Relaxed structures: PtPdTe2Se2

Superlattices of PtPdTe2Se2 and PtPdTe2S2 were built with (001) interfaces. Each has n planes of Se and then n of S, and n was varied. Indices refer to the conventional cell of the ordered crystal (Pm). On the hexagonal axes of the simpler crystal in which Pd and Pt aren't told apart, (001) is of the type {10-10}. Each stands free: its atoms and lattice relaxed, so the two kinds of layer share one in-plane lattice. The two pure crystals are given unstrained, in the same structure.

PtPdTe2SeS (Pm), 2 + 2 superlattice, relaxed in PBE+D3(BJ) (GPAW):
{"group": "Pm", "cell": {"a": 4.79, "b": 3.871, "c": 13.413, "beta": 90.18}, "sites": [["Pd", "1a", 0.0152, 0, 0.4171], ["Pd", "1a", 0.0176, 0, 0.9155], ["Pt", "1b", 0.0039, 0.5, 0.1727], ["Pt", "1b", 0.0199, 0.5, 0.661], ["S", "1a", 0.2694, 0, 0.5842], ["S", "1b", 0.2494, 0.5, 0.3339], ["Se", "1a", 0.273, 0, 0.0893], ["Se", "1b", 0.2767, 0.5, 0.8295], ["Te", "1a", 0.7032, 0, 0.2526], ["Te", "1a", 0.7264, 0, 0.7448], ["Te", "1b", 0.7168, 0.5, 0.4978], ["Te", "1b", 0.7285, 0.5, 0.0018]]}
